Relaxed structures: CoCu2Al4

Biaxial strain was applied to CoCu2Al4 in the (001) plane. Positive strain is tensile. Indices refer to the conventional cell of the ordered crystal (C2/m). The atoms and the rest of the lattice relaxed, so that the only stress is the imposed one.

CoCu2Al4 (C2/m), relaxed in PBEsol:
{"group": "C2/m", "cell": {"a": 8.293, "b": 2.78, "c": 8.031, "beta": 93.15}, "sites": [["Al", "4i", 0.1387, 0, 0.5772], ["Al", "4i", 0.2047, 0.5, 0.8676], ["Co", "2a", 0, 0, 0], ["Cu", "4i", 0.0781, 0.5, 0.281]]}

CoCu2Al4 (C2/m), relaxed in HSE06:
{"group": "C2/m", "cell": {"a": 8.348, "b": 2.798, "c": 8.096, "beta": 92.64}, "sites": [["Al", "4i", 0.1389, 0, 0.5771], ["Al", "4i", 0.2008, 0.5, 0.8712], ["Co", "2a", 0, 0, 0], ["Cu", "4i", 0.0794, 0.5, 0.279]]}

CoCu2Al4 (C2/m), relaxed in HISS:
{"group": "C2/m", "cell": {"a": 8.371, "b": 2.797, "c": 7.986, "beta": 92.14}, "sites": [["Al", "4i", 0.1384, 0, 0.5762], ["Al", "4i", 0.1986, 0.5, 0.8725], ["Co", "2a", 0, 0, 0], ["Cu", "4i", 0.0806, 0.5, 0.2791]]}

CoCu2Al4 (C2/m), +1% biaxial strain in the (001) plane, relaxed in r2SCAN:
{"group": "C2/m", "cell": {"a": 8.42, "b": 2.802, "c": 7.913, "beta": 92.71}, "sites": [["Al", "4i", 0.1383, 0, 0.5754], ["Al", "4i", 0.2035, 0.5, 0.8678], ["Co", "2a", 0, 0, 0], ["Cu", "4i", 0.0792, 0.5, 0.2821]]}

CoCu2Al4 (C2/m), +1% biaxial strain in the (001) plane, relaxed in PBEsol:
{"group": "C2/m", "cell": {"a": 8.376, "b": 2.808, "c": 7.933, "beta": 92.81}, "sites": [["Al", "4i", 0.1382, 0, 0.576], ["Al", "4i", 0.2036, 0.5, 0.8677], ["Co", "2a", 0, 0, 0], ["Cu", "4i", 0.0791, 0.5, 0.281]]}

CoCu2Al4 (C2/m), +1% biaxial strain in the (001) plane, relaxed in HSE06:
{"group": "C2/m", "cell": {"a": 8.441, "b": 2.826, "c": 7.976, "beta": 92.1}, "sites": [["Al", "4i", 0.1382, 0, 0.5759], ["Al", "4i", 0.1991, 0.5, 0.8717], ["Co", "2a", 0, 0, 0], ["Cu", "4i", 0.0807, 0.5, 0.279]]}

CoCu2Al4 (C2/m), +1% biaxial strain in the (001) plane, relaxed in HISS:
{"group": "C2/m", "cell": {"a": 8.458, "b": 2.825, "c": 7.871, "beta": 91.6}, "sites": [["Al", "4i", 0.1379, 0, 0.5753], ["Al", "4i", 0.197, 0.5, 0.8731], ["Co", "2a", 0, 0, 0], ["Cu", "4i", 0.0817, 0.5, 0.2788]]}

CoCu2Al4 (C2/m), +2% biaxial strain in the (001) plane, relaxed in r2SCAN:
{"group": "C2/m", "cell": {"a": 8.504, "b": 2.83, "c": 7.791, "beta": 92.01}, "sites": [["Al", "4i", 0.1376, 0, 0.5741], ["Al", "4i", 0.2022, 0.5, 0.8679], ["Co", "2a", 0, 0, 0], ["Cu", "4i", 0.0804, 0.5, 0.2818]]}

CoCu2Al4 (C2/m), +2% biaxial strain in the (001) plane, relaxed in PBEsol:
{"group": "C2/m", "cell": {"a": 8.46, "b": 2.835, "c": 7.816, "beta": 92.24}, "sites": [["Al", "4i", 0.1375, 0, 0.5746], ["Al", "4i", 0.2022, 0.5, 0.8678], ["Co", "2a", 0, 0, 0], ["Cu", "4i", 0.0804, 0.5, 0.2807]]}

CoCu2Al4 (C2/m), +2% biaxial strain in the (001) plane, relaxed in HSE06:
{"group": "C2/m", "cell": {"a": 8.526, "b": 2.854, "c": 7.868, "beta": 91.58}, "sites": [["Al", "4i", 0.1377, 0, 0.575], ["Al", "4i", 0.1976, 0.5, 0.8721], ["Co", "2a", 0, 0, 0], ["Cu", "4i", 0.0818, 0.5, 0.2788]]}

CoCu2Al4 (C2/m), +2% biaxial strain in the (001) plane, relaxed in HISS:
{"group": "C2/m", "cell": {"a": 8.544, "b": 2.853, "c": 7.718, "beta": 90.64}, "sites": [["Al", "4i", 0.1368, 0, 0.5742], ["Al", "4i", 0.1951, 0.5, 0.8738], ["Co", "2a", 0, 0, 0], ["Cu", "4i", 0.0836, 0.5, 0.2785]]}

CoCu2Al4 (C2/m), +3% biaxial strain in the (001) plane, relaxed in r2SCAN:
{"group": "C2/m", "cell": {"a": 8.59, "b": 2.857, "c": 7.607, "beta": 90.42}, "sites": [["Al", "4i", 0.1362, 0, 0.573], ["Al", "4i", 0.2007, 0.5, 0.8682], ["Co", "2a", 0, 0, 0], ["Cu", "4i", 0.0822, 0.5, 0.2813]]}

CoCu2Al4 (C2/m), +3% biaxial strain in the (001) plane, relaxed in PBEsol:
{"group": "C2/m", "cell": {"a": 8.544, "b": 2.863, "c": 7.665, "beta": 91.19}, "sites": [["Al", "4i", 0.1365, 0, 0.5734], ["Al", "4i", 0.2005, 0.5, 0.8681], ["Co", "2a", 0, 0, 0], ["Cu", "4i", 0.0821, 0.5, 0.2802]]}

CoCu2Al4 (C2/m), +3% biaxial strain in the (001) plane, relaxed in HSE06:
{"group": "C2/m", "cell": {"a": 8.612, "b": 2.882, "c": 7.68, "beta": 90.2}, "sites": [["Al", "4i", 0.1363, 0, 0.5737], ["Al", "4i", 0.1958, 0.5, 0.8726], ["Co", "2a", 0, 0, 0], ["Cu", "4i", 0.084, 0.5, 0.2788]]}

CoCu2Al4 (C2/m), +3% biaxial strain in the (001) plane, relaxed in HISS:
{"group": "C2/m", "cell": {"a": 8.634, "b": 2.881, "c": 7.528, "beta": 90.97}, "sites": [["Al", "4i", 0.1357, 0, 0.4266], ["Al", "4i", 0.194, 0.5, 0.1257], ["Co", "2a", 0, 0, 0], ["Cu", "4i", 0.0853, 0.5, 0.7214]]}

CoCu2Al4 (C2/m), +3% biaxial strain in the (001) plane, other dimensions held, relaxed in r2SCAN:
{"group": "C2/m", "cell": {"a": 8.586, "b": 2.857, "c": 8.013, "beta": 93.21}, "sites": [["Al", "4i", 0.1383, 0, 0.5747], ["Al", "4i", 0.2012, 0.5, 0.8688], ["Co", "2a", 0, 0, 0], ["Cu", "4i", 0.0803, 0.5, 0.2809]]}

CoCu2Al4 (C2/m), +3% biaxial strain in the (001) plane, other dimensions held, relaxed in PBEsol:
{"group": "C2/m", "cell": {"a": 8.542, "b": 2.863, "c": 8.032, "beta": 93.25}, "sites": [["Al", "4i", 0.1381, 0, 0.5754], ["Al", "4i", 0.2011, 0.5, 0.8688], ["Co", "2a", 0, 0, 0], ["Cu", "4i", 0.0803, 0.5, 0.2794]]}

CoCu2Al4 (C2/m), +3% biaxial strain in the (001) plane, other dimensions held, relaxed in HSE06:
{"group": "C2/m", "cell": {"a": 8.608, "b": 2.882, "c": 8.084, "beta": 92.67}, "sites": [["Al", "4i", 0.1384, 0, 0.5753], ["Al", "4i", 0.1958, 0.5, 0.8736], ["Co", "2a", 0, 0, 0], ["Cu", "4i", 0.0822, 0.5, 0.2768]]}

CoCu2Al4 (C2/m), +3% biaxial strain in the (001) plane, other dimensions held, relaxed in HISS:
{"group": "C2/m", "cell": {"a": 8.624, "b": 2.881, "c": 7.984, "beta": 92.22}, "sites": [["Al", "4i", 0.1381, 0, 0.5748], ["Al", "4i", 0.1934, 0.5, 0.8755], ["Co", "2a", 0, 0, 0], ["Cu", "4i", 0.0834, 0.5, 0.2763]]}
